Relaxed structures: C3H9In

Hydrostatic pressure was applied to C3H9In. The atoms and the lattice relaxed at each pressure.

C3H9In (P42/n), relaxed in rVV10 (our DFT code):
{"group": "P4_2/n", "origin": 2, "cell": {"a": 12.988, "c": 6.1}, "sites": [["C", "8g", 0.0492, 0.3456, 0.7366], ["C", "8g", 0.0656, 0.1565, 0.2504], ["C", "8g", 0.1394, 0.6455, 0.7685], ["H", "8g", 0.0085, 0.3086, 0.8727], ["H", "8g", 0.0105, 0.1194, 0.1398], ["H", "8g", 0.0385, 0.4292, 0.7469], ["H", "8g", 0.0841, 0.8928, 0.3717], ["H", "8g", 0.0935, 0.1028, 0.3758], ["H", "8g", 0.1138, 0.8021, 0.1585], ["H", "8g", 0.1296, 0.1892, 0.156], ["H", "8g", 0.1316, 0.3281, 0.7489], ["H", "8g", 0.1729, 0.7062, 0.8712], ["In", "8g", 0.0088, 0.7116, 0.5792]]}

C3H9In (P42/n), relaxed in r2SCAN+D3(BJ) (our DFT code):
{"group": "P4_2/n", "origin": 2, "cell": {"a": 12.917, "c": 6.065}, "sites": [["C", "8g", 0.0491, 0.3439, 0.7307], ["C", "8g", 0.0697, 0.1576, 0.2515], ["C", "8g", 0.1338, 0.6451, 0.7776], ["H", "8g", 0.0121, 0.3017, 0.8646], ["H", "8g", 0.0161, 0.1202, 0.138], ["H", "8g", 0.0331, 0.4263, 0.7508], ["H", "8g", 0.086, 0.8976, 0.3876], ["H", "8g", 0.0954, 0.1044, 0.3801], ["H", "8g", 0.1104, 0.8084, 0.17], ["H", "8g", 0.1326, 0.3323, 0.7413], ["H", "8g", 0.1353, 0.1892, 0.1604], ["H", "8g", 0.1693, 0.7064, 0.8753], ["In", "8g", 0.0047, 0.7092, 0.588]]}

C3H9In (P42/n), relaxed in HSE06+D3(BJ) (our DFT code):
{"group": "P4_2/n", "origin": 2, "cell": {"a": 12.963, "c": 6.113}, "sites": [["C", "8g", 0.0486, 0.3443, 0.7273], ["C", "8g", 0.0693, 0.1578, 0.2566], ["C", "8g", 0.1337, 0.6452, 0.7677], ["H", "8g", 0.007, 0.3063, 0.8592], ["H", "8g", 0.0153, 0.1192, 0.1477], ["H", "8g", 0.0375, 0.4272, 0.7417], ["H", "8g", 0.085, 0.8961, 0.3754], ["H", "8g", 0.0964, 0.1061, 0.3848], ["H", "8g", 0.1119, 0.8095, 0.1574], ["H", "8g", 0.1306, 0.3276, 0.7452], ["H", "8g", 0.1336, 0.1889, 0.1623], ["H", "8g", 0.17, 0.7053, 0.866], ["In", "8g", 0.0042, 0.7095, 0.5873]]}

C3H9In (P42/n), at 1.5 GPa, relaxed in rVV10 (our DFT code):
{"group": "P4_2/n", "origin": 2, "cell": {"a": 12.502, "c": 5.943}, "sites": [["C", "8g", 0.0526, 0.3448, 0.7533], ["C", "8g", 0.0636, 0.153, 0.2425], ["C", "8g", 0.1451, 0.6452, 0.7629], ["H", "8g", 0.011, 0.1268, 0.106], ["H", "8g", 0.0208, 0.4249, 0.7863], ["H", "8g", 0.0305, 0.2914, 0.8916], ["H", "8g", 0.076, 0.8897, 0.3503], ["H", "8g", 0.0808, 0.0877, 0.3595], ["H", "8g", 0.1201, 0.789, 0.1547], ["H", "8g", 0.1377, 0.1863, 0.173], ["H", "8g", 0.1401, 0.3491, 0.7422], ["H", "8g", 0.172, 0.7058, 0.8833], ["In", "8g", 0.0115, 0.715, 0.5653]]}

C3H9In (P42/n), at 1.5 GPa, relaxed in HSE06+D3(BJ) (our DFT code):
{"group": "P4_2/n", "origin": 2, "cell": {"a": 12.422, "c": 5.884}, "sites": [["C", "8g", 0.0498, 0.3434, 0.7465], ["C", "8g", 0.0662, 0.1538, 0.2456], ["C", "8g", 0.1419, 0.6448, 0.7696], ["H", "8g", 0.0139, 0.123, 0.1126], ["H", "8g", 0.0152, 0.4217, 0.7857], ["H", "8g", 0.0298, 0.2876, 0.8825], ["H", "8g", 0.0751, 0.8916, 0.3575], ["H", "8g", 0.0861, 0.0916, 0.3687], ["H", "8g", 0.1197, 0.7919, 0.1617], ["H", "8g", 0.137, 0.3514, 0.7379], ["H", "8g", 0.1389, 0.1873, 0.1702], ["H", "8g", 0.1697, 0.7042, 0.8919], ["In", "8g", 0.0102, 0.7137, 0.5741]]}

C3H9In (P42/n), at 1.5 GPa, relaxed in LDA (CP2K):
{"group": "P4_2/n", "origin": 2, "cell": {"a": 12.126, "c": 5.81}, "sites": [["C", "8g", 0.0472, 0.3456, 0.7576], ["C", "8g", 0.0666, 0.154, 0.2428], ["C", "8g", 0.1404, 0.8556, 0.2692], ["H", "8g", 0.0027, 0.5839, 0.1858], ["H", "8g", 0.01, 0.1222, 0.1113], ["H", "8g", 0.04, 0.2797, 0.886], ["H", "8g", 0.0617, 0.8871, 0.3371], ["H", "8g", 0.0894, 0.0909, 0.37], ["H", "8g", 0.1255, 0.7827, 0.1625], ["H", "8g", 0.129, 0.134, 0.7544], ["H", "8g", 0.1399, 0.1901, 0.161], ["H", "8g", 0.1643, 0.698, 0.9089], ["In", "8g", 0.01, 0.7107, 0.5709]]}

C3H9In (P42/n), at 3 GPa, relaxed in rVV10 (our DFT code):
{"group": "P4_2/n", "origin": 2, "cell": {"a": 12.224, "c": 5.85}, "sites": [["C", "8g", 0.0545, 0.3466, 0.7607], ["C", "8g", 0.0633, 0.1532, 0.236], ["C", "8g", 0.1453, 0.8527, 0.2658], ["H", "8g", 0.0082, 0.1273, 0.0988], ["H", "8g", 0.0238, 0.4295, 0.7908], ["H", "8g", 0.0303, 0.2937, 0.9024], ["H", "8g", 0.0754, 0.8893, 0.3551], ["H", "8g", 0.0821, 0.0856, 0.3519], ["H", "8g", 0.1195, 0.7844, 0.1591], ["H", "8g", 0.1381, 0.1883, 0.1636], ["H", "8g", 0.144, 0.349, 0.7505], ["H", "8g", 0.1729, 0.7086, 0.8864], ["In", "8g", 0.0118, 0.7146, 0.5605]]}

C3H9In (P42/n), at 3 GPa, relaxed in r2SCAN+D3(BJ) (our DFT code):
{"group": "P4_2/n", "origin": 2, "cell": {"a": 12.105, "c": 5.804}, "sites": [["C", "8g", 0.0518, 0.3453, 0.7569], ["C", "8g", 0.0654, 0.1529, 0.237], ["C", "8g", 0.1452, 0.8546, 0.2733], ["H", "8g", 0.0109, 0.1242, 0.1007], ["H", "8g", 0.0169, 0.4261, 0.7945], ["H", "8g", 0.0309, 0.2892, 0.8961], ["H", "8g", 0.0732, 0.8899, 0.3588], ["H", "8g", 0.0859, 0.0867, 0.356], ["H", "8g", 0.1214, 0.784, 0.1701], ["H", "8g", 0.1397, 0.1885, 0.1619], ["H", "8g", 0.1413, 0.3529, 0.7479], ["H", "8g", 0.1694, 0.7074, 0.8987], ["In", "8g", 0.0113, 0.714, 0.5667]]}

C3H9In (P42/n), at 3 GPa, relaxed in HSE06+D3(BJ) (our DFT code):
{"group": "P4_2/n", "origin": 2, "cell": {"a": 12.11, "c": 5.787}, "sites": [["C", "8g", 0.0522, 0.3452, 0.755], ["C", "8g", 0.0653, 0.1529, 0.2394], ["C", "8g", 0.1445, 0.8547, 0.27], ["H", "8g", 0.011, 0.1237, 0.103], ["H", "8g", 0.0173, 0.4259, 0.7929], ["H", "8g", 0.0317, 0.289, 0.8946], ["H", "8g", 0.0733, 0.8903, 0.3579], ["H", "8g", 0.0855, 0.0873, 0.3604], ["H", "8g", 0.1191, 0.7858, 0.1635], ["H", "8g", 0.1397, 0.1882, 0.1643], ["H", "8g", 0.1416, 0.3528, 0.745], ["H", "8g", 0.1716, 0.7065, 0.8939], ["In", "8g", 0.0112, 0.714, 0.5675]]}

C3H9In (P42/n), at 3 GPa, relaxed in LDA (CP2K):
{"group": "P4_2/n", "origin": 2, "cell": {"a": 11.873, "c": 5.739}, "sites": [["C", "8g", 0.05, 0.3469, 0.7636], ["C", "8g", 0.0658, 0.153, 0.2376], ["C", "8g", 0.1415, 0.8527, 0.269], ["H", "8g", 0.0027, 0.4224, 0.8146], ["H", "8g", 0.0079, 0.1229, 0.1022], ["H", "8g", 0.0384, 0.2822, 0.8978], ["H", "8g", 0.0621, 0.8864, 0.339], ["H", "8g", 0.0867, 0.4117, 0.1373], ["H", "8g", 0.1254, 0.7776, 0.1637], ["H", "8g", 0.1322, 0.1399, 0.7484], ["H", "8g", 0.141, 0.1906, 0.158], ["H", "8g", 0.1663, 0.7021, 0.9077], ["In", "8g", 0.011, 0.7119, 0.5648]]}

C3H9In (P42/n), at 4.5 GPa, relaxed in rVV10 (our DFT code):
{"group": "P4_2/n", "origin": 2, "cell": {"a": 12.012, "c": 5.786}, "sites": [["C", "8g", 0.0561, 0.3477, 0.766], ["C", "8g", 0.0629, 0.1527, 0.2318], ["C", "8g", 0.1457, 0.8512, 0.2674], ["H", "8g", 0.0066, 0.1283, 0.0923], ["H", "8g", 0.0261, 0.4326, 0.7939], ["H", "8g", 0.0301, 0.2952, 0.9101], ["H", "8g", 0.0748, 0.8891, 0.3569], ["H", "8g", 0.0813, 0.0829, 0.3463], ["H", "8g", 0.1199, 0.7807, 0.1622], ["H", "8g", 0.1392, 0.1888, 0.1602], ["H", "8g", 0.1472, 0.3485, 0.7567], ["H", "8g", 0.1729, 0.711, 0.8887], ["In", "8g", 0.012, 0.7146, 0.5568]]}

C3H9In (P42/n), at 4.5 GPa, relaxed in r2SCAN+D3(BJ) (our DFT code):
{"group": "P4_2/n", "origin": 2, "cell": {"a": 11.899, "c": 5.736}, "sites": [["C", "8g", 0.0536, 0.3471, 0.7623], ["C", "8g", 0.065, 0.1529, 0.2329], ["C", "8g", 0.1456, 0.8528, 0.2753], ["H", "8g", 0.0091, 0.1253, 0.0944], ["H", "8g", 0.0193, 0.4299, 0.798], ["H", "8g", 0.0315, 0.2912, 0.9042], ["H", "8g", 0.0746, 0.8901, 0.3667], ["H", "8g", 0.0846, 0.4146, 0.1491], ["H", "8g", 0.1193, 0.7813, 0.1729], ["H", "8g", 0.1406, 0.1894, 0.158], ["H", "8g", 0.1447, 0.3535, 0.753], ["H", "8g", 0.1714, 0.7111, 0.8969], ["In", "8g", 0.0116, 0.7136, 0.5628]]}

C3H9In (P42/n), at 4.5 GPa, relaxed in HSE06+D3(BJ) (our DFT code):
{"group": "P4_2/n", "origin": 2, "cell": {"a": 11.888, "c": 5.719}, "sites": [["C", "8g", 0.0537, 0.3466, 0.7611], ["C", "8g", 0.065, 0.1525, 0.2352], ["C", "8g", 0.1447, 0.8528, 0.2715], ["H", "8g", 0.0094, 0.1247, 0.0961], ["H", "8g", 0.0177, 0.4285, 0.7991], ["H", "8g", 0.0335, 0.2895, 0.9028], ["H", "8g", 0.0732, 0.8902, 0.3614], ["H", "8g", 0.0846, 0.415, 0.1452], ["H", "8g", 0.1185, 0.7818, 0.1665], ["H", "8g", 0.1409, 0.1889, 0.1609], ["H", "8g", 0.1446, 0.3548, 0.7501], ["H", "8g", 0.1724, 0.7091, 0.8949], ["In", "8g", 0.0116, 0.7139, 0.5631]]}

C3H9In (P42/n), at 4.5 GPa, relaxed in LDA (CP2K):
{"group": "P4_2/n", "origin": 2, "cell": {"a": 11.715, "c": 5.653}, "sites": [["C", "8g", 0.0532, 0.3496, 0.7669], ["C", "8g", 0.0652, 0.1536, 0.2321], ["C", "8g", 0.1433, 0.851, 0.2736], ["H", "8g", 0.0062, 0.1244, 0.0943], ["H", "8g", 0.0127, 0.4318, 0.8069], ["H", "8g", 0.034, 0.2892, 0.9095], ["H", "8g", 0.0701, 0.8892, 0.3657], ["H", "8g", 0.0859, 0.4124, 0.1424], ["H", "8g", 0.1172, 0.7783, 0.1655], ["H", "8g", 0.1382, 0.1461, 0.7435], ["H", "8g", 0.1415, 0.1919, 0.1522], ["H", "8g", 0.1734, 0.711, 0.8972], ["In", "8g", 0.0113, 0.7112, 0.5619]]}
